Relaxed structures: La2Au3Sb

One point defect at a time was put into strained La2Au3Sb: Sb vacancy; Au vacancy (next to 1 Au and 2 Sb). The perfect cell has 24 atoms. Its lattice was held, and the atoms relaxed.

La2Au3Sb (Pmm2), under +1% of biaxial strain in the (001) plane (on the ordered crystal's own axes), relaxed in PBE (VASP):
{"group": "Pmm2", "cell": {"a": 4.029, "b": 4.68, "c": 8.363}, "sites": [["Au", "1c", 0.5, 0, 0.6667], ["Au", "1d", 0.5, 0.5, 0.1621], ["Au", "1d", 0.5, 0.5, 0.8354], ["La", "1a", 0, 0, 0.9916], ["La", "1b", 0, 0.5, 0.5092], ["Sb", "1c", 0.5, 0, 0.3349]]}

A neutral Sb vacancy in La2Au3Sb (Pmm2), under +1% of biaxial strain in the (001) plane (on the ordered crystal's own axes), 24-atom cell, relaxed in PBE (VASP):
{"group": "Fmm2", "cell": {"a": 9.36, "b": 16.115, "c": 16.726}, "sites": [["Au", "4a", 0, 0, 0.0421], ["Au", "4a", 0, 0, 0.5507], ["Au", "8b", 0.25, 0.25, 0.2939], ["Au", "8b", 0.25, 0.25, 0.4574], ["Au", "8c", 0, 0.2464, 0.0422], ["Au", "8d", 0.2212, 0, 0.7877], ["Au", "8d", 0.2461, 0, 0.4551], ["La", "8c", 0, 0.1228, 0.8799], ["La", "8c", 0, 0.128, 0.3782], ["La", "16e", 0.2496, 0.1229, 0.1206], ["Sb", "4a", 0, 0, 0.2139], ["Sb", "8c", 0, 0.2411, 0.7074]]}

A neutral Au vacancy (next to 1 Au and 2 Sb) in La2Au3Sb (Pmm2), under +1% of biaxial strain in the (001) plane (on the ordered crystal's own axes), 24-atom cell, relaxed in PBE (VASP):
{"group": "Fmm2", "cell": {"a": 9.36, "b": 16.115, "c": 16.726}, "sites": [["Au", "4a", 0, 0, 0.0416], ["Au", "4a", 0, 0, 0.2076], ["Au", "4a", 0, 0, 0.6934], ["Au", "8b", 0.25, 0.25, 0.2915], ["Au", "8c", 0, 0.2453, 0.0437], ["Au", "8c", 0, 0.248, 0.7071], ["Au", "8d", 0.245, 0, 0.7927], ["La", "8c", 0, 0.1218, 0.8706], ["La", "8c", 0, 0.1252, 0.3712], ["La", "16e", 0.2467, 0.1252, 0.1293], ["Sb", "8b", 0.25, 0.25, 0.457], ["Sb", "8d", 0.233, 0, 0.4644]]}
